LiYAuTl (F-43m)

LiYAuTl was derived from LiYAuAl (F-43m) by replacing Al by Tl.

VASP relaxed the cell in r2SCAN, with PBE PAW potentials (Li_sv, Y_sv, Au, Tl_d), a 520 eV cutoff, Gaussian smearing of 0.02 eV. That geometry also served for MS2 (GPAW). A copy was also relaxed with PBEsol (Quantum ESPRESSO) and the machine-learned potential MACE-MPA-0.

Computing times, on virtual CPUs of a shared Intel Xeon server
Method | k-points | One run
r2SCAN (VASP) | 8×8×8 | not given
PBEsol (Quantum ESPRESSO) | 8×8×8 | 4.2 min on 1 CPU
MS2 (GPAW) | 8×8×8 | not given
MS-B86bl (VASP) | 8×8×8 | not given
HSE06 (VASP) | 4×4×4 | not given
M06-SX (VASP) | 4×4×4 | not given
MACE-MPA-0 | n/a | under 1 s on 1 CPU
One run is the wall time to compute the 4-atom cell from scratch, at fixed geometry with those k-points, plus any analysis of its bands, orbitals and charges, which differs between methods.

Spin-orbit coupling is left out of the properties listed below, though the crystal holds Tl.

Cubic, F-43m (No. 216), with a = 6.866 Å
Li 4a (0, 0, 0)
Tl 4d (1/4, 1/4, 3/4)
Y 4c (1/4, 1/4, 1/4)
Au 4b (0, 0, 1/2)

At 0 K, PBEsol finds no imaginary vibration at the zone centre, though MACE-MPA-0 finds a vibration that is very soft or unstable.

Property | Method and value
Band gap (eV) | r2SCAN gives 0.12, PBEsol gives 0.05, MS2 gives 0.00
Formation energy (eV/atom) | r2SCAN gives −0.594, PBEsol gives −0.568, MACE-MPA-0 gives −0.496
Volume per atom (Å³) | r2SCAN gives 20.23, PBEsol gives 19.72, MACE-MPA-0 gives 20.80
Bulk modulus (GPa) | PBEsol gives 80, MACE-MPA-0 gives 70
Shear modulus (GPa) | PBEsol gives 39, MACE-MPA-0 gives 30
Debye temperature from elasticity (K) | PBEsol gives 236, MACE-MPA-0 gives 209
Highest TO phonon at Γ (cm⁻¹) | PBEsol gives 305, MACE-MPA-0 gives 300